Relaxed structures: W2S3Se

The amount of Sb in W2S3Se was varied, by putting it in place of one W atom (site 1 of 4) in cells of 24 and 12 atoms. In each cell the atoms and the lattice relaxed.

W2S3Se (Pmm2), relaxed in PBE+D3(BJ) (VASP):
{"group": "Pmm2", "cell": {"a": 3.185, "b": 12.335, "c": 5.511}, "sites": [["S", "2g", 0, 0.127, 0.6675], ["S", "2h", 0.5, 0.1267, 0.1666], ["S", "2h", 0.5, 0.3725, 0.8324], ["Se", "2g", 0, 0.3611, 0.3335], ["W", "1a", 0, 0, 0.334], ["W", "1b", 0, 0.5, 0.6714], ["W", "1c", 0.5, 0, 0.8334], ["W", "1d", 0.5, 0.5, 0.1611]]}

W2S3Se (Pmm2), relaxed in LDA (SIESTA):
{"group": "Pmm2", "cell": {"a": 3.166, "b": 12.225, "c": 5.477}, "sites": [["S", "2g", 0, 0.1276, 0.6676], ["S", "2h", 0.5, 0.1272, 0.1663], ["S", "2h", 0.5, 0.3718, 0.8328], ["Se", "2g", 0, 0.3592, 0.3334], ["W", "1a", 0, 0, 0.3339], ["W", "1b", 0, 0.5, 0.6727], ["W", "1c", 0.5, 0, 0.8332], ["W", "1d", 0.5, 0.5, 0.1601]]}

Sb substituting for W (site 1 of 4) in W2S3Se (Pmm2), 12.5% Sb, spin-polarized, relaxed in PBE+D3(BJ) (VASP):
{"group": "Amm2", "cell": {"a": 12.171, "b": 6.54, "c": 11.323}, "sites": [["S", "4c", 0.1246, 0, 0.1666], ["S", "4c", 0.1291, 0, 0.6562], ["S", "4c", 0.3729, 0, 0.834], ["S", "4c", 0.373, 0, 0.334], ["S", "8f", 0.1293, 0.2346, 0.4212], ["Sb", "2a", 0, 0, 0.8334], ["Se", "8f", 0.3624, 0.25, 0.0833], ["W", "2a", 0, 0, 0.3352], ["W", "2b", 0.5, 0, 0.1705], ["W", "2b", 0.5, 0, 0.6704], ["W", "4d", 0, 0.2471, 0.582], ["W", "4e", 0.5, 0.25, 0.9136]]}

Sb substituting for W (site 1 of 4) in W2S3Se (Pmm2), 12.5% Sb, spin-polarized, relaxed in LDA (SIESTA):
{"group": "Amm2", "cell": {"a": 12.041, "b": 6.518, "c": 11.278}, "sites": [["S", "4c", 0.1251, 0, 0.1663], ["S", "4c", 0.1303, 0, 0.6548], ["S", "4c", 0.3721, 0, 0.834], ["S", "4c", 0.3722, 0, 0.3341], ["S", "8f", 0.1309, 0.232, 0.4217], ["Sb", "2a", 0, 0, 0.8337], ["Se", "8f", 0.3606, 0.2499, 0.0836], ["W", "2a", 0, 0, 0.3353], ["W", "2b", 0.5, 0, 0.1715], ["W", "2b", 0.5, 0, 0.6713], ["W", "4d", 0, 0.2463, 0.5815], ["W", "4e", 0.5, 0.25, 0.9129]]}

Sb substituting for W (site 1 of 4) in W2S3Se (Pmm2), 25% Sb, relaxed in PBE+D3(BJ) (VASP):
12
Lattice="-3.259 0 0 0 0 -5.8526 0 -12.2167 0" pbc="T T T"
W -1.629 -6.108 -4.885
S -1.629 -10.674 -4.769
S -1.629 -1.543 -4.769
W 0 0 -3.916
Se 0 -7.76 -3.845
Se 0 -4.457 -3.845
S 0 -10.546 -2.156
S 0 -1.671 -2.156
W 0 -6.108 -1.86
Sb -1.629 0 -1.068
S -1.629 -7.643 -0.923
S -1.629 -4.574 -0.923

Sb substituting for W (site 1 of 4) in W2S3Se (Pmm2), 25% Sb, relaxed in LDA (SIESTA):
12
Lattice="-3.2508 0 0 0 0 -5.8459 0 -12.0828 0" pbc="T T T"
W -1.625 -6.041 -4.906
S -1.625 -10.54 -4.732
S -1.625 -1.543 -4.732
Se 0 -7.694 -3.858
Se 0 -4.389 -3.858
W 0 0 -3.896
S 0 -10.412 -2.165
S 0 -1.671 -2.165
W 0 -6.041 -1.864
Sb -1.625 0 -1.026
S -1.625 -7.567 -0.936
S -1.625 -4.516 -0.936
